Relaxed structures: La3CoBi

In La3CoBi, one Bi atom in 6 was replaced by As or Sn. All runs used one cell of 30 atoms, in which the atoms and the lattice relaxed.

La3CoBi (I4/mcm), relaxed in r2SCAN+SOC:
{"group": "I4/mcm", "cell": {"a": 7.578, "c": 10.564}, "sites": [["Bi", "4a", 0, 0, 0.25], ["Co", "4d", 0, 0.5, 0], ["La", "4b", 0, 0.5, 0.25], ["La", "8h", 0.2309, 0.2691, 0]]}

La3CoBi (I4/mcm), relaxed in HSE06:
{"group": "I4/mcm", "cell": {"a": 7.575, "c": 10.521}, "sites": [["Bi", "4a", 0, 0, 0.25], ["Co", "4d", 0, 0.5, 0], ["La", "4b", 0, 0.5, 0.25], ["La", "8h", 0.2305, 0.2695, 0]]}

La3CoBi (I4/mcm), relaxed in HSEsol:
{"group": "I4/mcm", "cell": {"a": 7.48, "c": 10.377}, "sites": [["Bi", "4a", 0, 0, 0.25], ["Co", "4d", 0, 0.5, 0], ["La", "4b", 0, 0.5, 0.25], ["La", "8h", 0.231, 0.269, 0.5]]}

As substituting for Bi in La3CoBi (I4/mcm), 1 in 6, relaxed in r2SCAN (doubtful: the result may have an error that comes from the set-up or the analysis):
30
Lattice="0.0859 7.4388 -0.0338 7.4751 0.0862 0.0486 -3.8856 -3.6908 -16.2462" pbc="T T T"
Co -3.742 0.035 -16.216
La -2.075 1.756 -16.218
La 1.799 1.923 -16.158
La 1.802 -1.617 -16.129
Co -0.096 3.77 -16.107
La -0.175 3.827 -13.735
Bi -0.122 0.077 -13.541
Bi 3.642 3.822 -13.515
La 3.713 0.074 -13.269
La 1.67 1.94 -10.98
La 1.635 -1.901 -10.898
Co 3.588 0.099 -10.924
Co 0.075 3.878 -10.864
La -2.011 2.195 -10.695
La -2.025 -1.838 -10.58
As 3.66 3.758 -8.506
Bi -0.186 0.203 -8.327
La 3.393 0.371 -8.298
La 0.557 3.756 -7.95
La 5.172 2.275 -5.753
La 2.693 5.028 -5.551
La 6.085 6.192 -5.472
Co 3.699 -0.008 -5.443
La 1.398 1.135 -5.262
Co 0.111 3.678 -5.302
La 0.031 3.744 -2.99
La 3.783 0.041 -2.522
Bi 3.821 3.715 -2.515
Bi -0.068 -0.04 -2.405
La 1.813 1.863 -0.028

As substituting for Bi in La3CoBi (I4/mcm), 1 in 6, relaxed in PBEsol (doubtful: the result may have an error that comes from the set-up or the analysis):
30
Lattice="0.066 7.3405 -0.0409 7.3623 0.066 -0.0109 -3.6911 -3.6164 -15.8423" pbc="T T T"
La 1.85 -1.678 -15.799
Co 3.667 0.094 -15.834
La -1.873 1.777 -15.819
La 1.877 1.906 -15.758
Co 0.015 3.71 -15.76
La -0.052 3.807 -13.329
Bi -0.021 0.047 -13.217
Bi 3.713 3.758 -13.238
La 3.775 0.027 -13.081
La 1.737 1.856 -10.79
Co 3.652 0.096 -10.692
La 1.893 -1.886 -10.568
Co 0.157 3.771 -10.635
La -1.912 2.124 -10.479
La -1.788 -1.773 -10.299
As 3.746 3.765 -8.372
Bi 0.011 0.135 -8.082
La 3.482 0.472 -8.014
La 0.685 3.532 -7.843
La 5.052 2.436 -5.67
La 2.518 5.053 -5.623
La 6.032 6.087 -5.414
Co 3.677 0.058 -5.323
Co 0.025 3.68 -5.166
La 1.423 1.351 -5.014
La -0.054 3.752 -2.823
La 3.727 -0.054 -2.626
Bi 3.648 3.622 -2.576
Bi -0.074 -0.062 -2.351
La 1.778 1.802 -0.075

As substituting for Bi in La3CoBi (I4/mcm), 1 in 6, relaxed in HSE06 (doubtful: the result may have an error that comes from the set-up or the analysis):
30
Lattice="0.1036 7.4349 -0.0297 7.4556 0.1042 0.0548 -3.8971 -3.7071 -16.2885" pbc="T T T"
Co -3.761 0.014 -16.262
La -2.085 1.703 -16.264
La 1.804 -1.621 -16.158
La 1.794 1.925 -16.177
Co -0.095 3.75 -16.12
La -0.189 3.812 -13.782
Bi -0.124 0.05 -13.586
Bi 3.626 3.796 -13.563
La 3.717 0.052 -13.294
Co 3.581 0.12 -10.979
La 1.623 1.865 -11.034
La 1.665 -1.982 -10.935
Co 0.089 3.893 -10.886
La -2.028 2.235 -10.729
La -1.975 -1.78 -10.585
As 3.652 3.78 -8.534
Bi -0.18 0.216 -8.355
La 3.373 0.374 -8.333
La 0.57 3.697 -7.981
La 5.073 2.318 -5.714
Co 3.671 0.001 -5.45
La 2.676 5.11 -5.519
La 6.105 6.213 -5.529
La 1.383 1.18 -5.254
Co 0.106 3.692 -5.24
La -0.003 3.748 -2.994
La 3.803 0.018 -2.5
Bi 3.801 3.703 -2.497
Bi -0.059 -0.052 -2.41
La 1.822 1.843 -0.055

As substituting for Bi in La3CoBi (I4/mcm), 1 in 6, relaxed in HSEsol (doubtful: the result may have an error that comes from the set-up or the analysis):
30
Lattice="0.0959 7.3156 -0.0219 7.3572 0.0962 0.0479 -3.8287 -3.661 -16.1349" pbc="T T T"
Co -3.683 -0.005 -16.107
La -2.039 1.673 -16.112
La 1.786 -1.623 -16.006
La 1.782 1.859 -16.044
Co -0.077 3.673 -15.948
La -0.152 3.71 -13.643
Bi -0.114 0.024 -13.451
Bi 3.596 3.717 -13.436
La 3.661 0.063 -13.178
Co 3.544 0.106 -10.884
La 1.574 1.801 -10.896
La 1.699 -1.978 -10.842
Co 0.104 3.805 -10.781
La -2.013 2.205 -10.613
La -1.892 -1.747 -10.548
As 3.651 3.777 -8.41
Bi -0.178 0.193 -8.266
La 3.358 0.274 -8.259
La 0.579 3.727 -7.9
La 4.991 2.298 -5.701
La 5.99 6.086 -5.453
Co 3.6 -0.014 -5.405
La 2.618 5.017 -5.443
La 1.339 1.142 -5.243
Co 0.099 3.615 -5.181
La 0.005 3.652 -2.956
La 3.734 0.039 -2.485
Bi 3.757 3.648 -2.475
Bi -0.054 -0.056 -2.396
La 1.787 1.813 -0.025

Sn substituting for Bi in La3CoBi (I4/mcm), 1 in 6, relaxed in r2SCAN:
{"group": "I422", "cell": {"a": 7.579, "c": 31.562}, "sites": [["Bi", "2a", 0, 0, 0], ["Bi", "4e", 0, 0, 0.1672], ["Bi", "4e", 0, 0, 0.3331], ["Co", "4d", 0, 0.5, 0.25], ["Co", "8f", 0, 0.5, 0.0846], ["La", "4c", 0, 0.5, 0], ["La", "8f", 0, 0.5, 0.1663], ["La", "8j", 0.2304, 0.2696, 0.25], ["La", "16k", 0.2289, 0.2657, 0.5823], ["Sn", "2b", 0, 0, 0.5]]}

Sn substituting for Bi in La3CoBi (I4/mcm), 1 in 6, relaxed in PBEsol:
{"group": "I422", "cell": {"a": 7.428, "c": 31.268}, "sites": [["Bi", "2a", 0, 0, 0], ["Bi", "4e", 0, 0, 0.1671], ["Bi", "4e", 0, 0, 0.3334], ["Co", "4d", 0, 0.5, 0.25], ["Co", "8f", 0, 0.5, 0.0842], ["La", "4c", 0, 0.5, 0], ["La", "8f", 0, 0.5, 0.1664], ["La", "8j", 0.238, 0.262, 0.25], ["La", "16k", 0.2362, 0.259, 0.5822], ["Sn", "2b", 0, 0, 0.5]]}

Sn substituting for Bi in La3CoBi (I4/mcm), 1 in 6, relaxed in r2SCAN+SOC:
{"group": "I422", "cell": {"a": 7.582, "c": 31.571}, "sites": [["Bi", "2a", 0, 0, 0], ["Bi", "4e", 0, 0, 0.1672], ["Bi", "4e", 0, 0, 0.3331], ["Co", "4d", 0, 0.5, 0.25], ["Co", "8f", 0, 0.5, 0.0847], ["La", "4c", 0, 0.5, 0], ["La", "8f", 0, 0.5, 0.1663], ["La", "8j", 0.2305, 0.2695, 0.25], ["La", "16k", 0.229, 0.2654, 0.5822], ["Sn", "2b", 0, 0, 0.5]]}

Sn substituting for Bi in La3CoBi (I4/mcm), 1 in 6, relaxed in HSE06:
{"group": "I422", "cell": {"a": 7.583, "c": 31.41}, "sites": [["Bi", "2a", 0, 0, 0], ["Bi", "4e", 0, 0, 0.1672], ["Bi", "4e", 0, 0, 0.3331], ["Co", "4d", 0, 0.5, 0.25], ["Co", "8f", 0, 0.5, 0.084], ["La", "4c", 0, 0.5, 0], ["La", "8f", 0, 0.5, 0.1663], ["La", "8j", 0.2302, 0.2698, 0.25], ["La", "16k", 0.2287, 0.2663, 0.5823], ["Sn", "2b", 0, 0, 0.5]]}

Sn substituting for Bi in La3CoBi (I4/mcm), 1 in 6, relaxed in HSEsol:
{"group": "I422", "cell": {"a": 7.489, "c": 30.996}, "sites": [["Bi", "2a", 0, 0, 0], ["Bi", "4e", 0, 0, 0.1671], ["Bi", "4e", 0, 0, 0.3332], ["Co", "4d", 0, 0.5, 0.25], ["Co", "8f", 0, 0.5, 0.0841], ["La", "4c", 0, 0.5, 0], ["La", "8f", 0, 0.5, 0.1663], ["La", "8j", 0.2305, 0.2695, 0.25], ["La", "16k", 0.2292, 0.2661, 0.5823], ["Sn", "2b", 0, 0, 0.5]]}
